Relaxed structures: AcCuTeO6

In AcCuTeO6, every Cu atom was replaced by Ag or Au. Each began in the structure of AcCuTeO6, and the atoms and the lattice relaxed within its symmetry.

AcCuTeO6 (P312), spin-polarized, relaxed in r2SCAN (VASP):
{"group": "P312", "cell": {"a": 5.173, "c": 5.401}, "sites": [["Ac", "1d", "1/3", "2/3", 0.5], ["Cu", "1a", 0, 0, 0], ["O", "6l", 0.3433, 0.0498, 0.7965], ["Te", "1e", "2/3", "1/3", 0]]}

AcCuTeO6 (P312), spin-polarized, relaxed in PBEsol (VASP):
{"group": "P312", "cell": {"a": 5.18, "c": 5.362}, "sites": [["Ac", "1d", "1/3", "2/3", 0.5], ["Cu", "1a", 0, 0, 0], ["O", "6l", 0.3416, 0.0478, 0.7934], ["Te", "1e", "2/3", "1/3", 0]]}

AcCuTeO6 (P312), spin-polarized, relaxed in mBEEF (VASP):
{"group": "P312", "cell": {"a": 5.185, "c": 5.378}, "sites": [["Ac", "1d", "1/3", "2/3", 0.5], ["Cu", "1a", 0, 0, 0], ["O", "6l", 0.3442, 0.049, 0.7964], ["Te", "1e", "2/3", "1/3", 0]]}

AcAgTeO6 (P312), relaxed in PBEsol (VASP):
{"group": "P312", "cell": {"a": 5.42, "c": 5.261}, "sites": [["Ac", "1d", "1/3", "2/3", 0.5], ["Ag", "1a", 0, 0, 0], ["O", "6l", 0.3645, 0.053, 0.7862], ["Te", "1e", "2/3", "1/3", 0]]}

AcAgTeO6 (P312), relaxed in mBEEF (VASP):
{"group": "P312", "cell": {"a": 5.441, "c": 5.273}, "sites": [["Ac", "1d", "1/3", "2/3", 0.5], ["Ag", "1a", 0, 0, 0], ["O", "6l", 0.3686, 0.0545, 0.789], ["Te", "1e", "2/3", "1/3", 0]]}

AcAuTeO6 (P312), relaxed in PBEsol (VASP):
{"group": "P312", "cell": {"a": 5.47, "c": 5.231}, "sites": [["Ac", "1d", "1/3", "2/3", 0.5], ["Au", "1a", 0, 0, 0], ["O", "6l", 0.3666, 0.0521, 0.7861], ["Te", "1e", "2/3", "1/3", 0]]}

AcAuTeO6 (P312), relaxed in mBEEF (VASP):
{"group": "P312", "cell": {"a": 5.474, "c": 5.255}, "sites": [["Ac", "1d", "1/3", "2/3", 0.5], ["Au", "1a", 0, 0, 0], ["O", "6l", 0.3694, 0.0536, 0.7893], ["Te", "1e", "2/3", "1/3", 0]]}

AcAuTeO6 (P312), held on the lattice of AcCuTeO6, relaxed in r2SCAN (VASP):
{"group": "P312", "cell": {"a": 5.173, "c": 5.401}, "sites": [["Ac", "1d", "1/3", "2/3", 0.5], ["Au", "1a", 0, 0, 0], ["O", "6l", 0.3672, 0.0489, 0.7868], ["Te", "1e", "2/3", "1/3", 0]]}

AcAuTeO6 (P312), held on the lattice of AcCuTeO6, relaxed in PBEsol (VASP):
{"group": "P312", "cell": {"a": 5.18, "c": 5.362}, "sites": [["Ac", "1d", "1/3", "2/3", 0.5], ["Au", "1a", 0, 0, 0], ["O", "6l", 0.3641, 0.0477, 0.7835], ["Te", "1e", "2/3", "1/3", 0]]}

AcAuTeO6 (P312), held on the lattice of AcCuTeO6, relaxed in mBEEF (VASP):
{"group": "P312", "cell": {"a": 5.185, "c": 5.378}, "sites": [["Ac", "1d", "1/3", "2/3", 0.5], ["Au", "1a", 0, 0, 0], ["O", "6l", 0.3663, 0.0481, 0.7874], ["Te", "1e", "2/3", "1/3", 0]]}
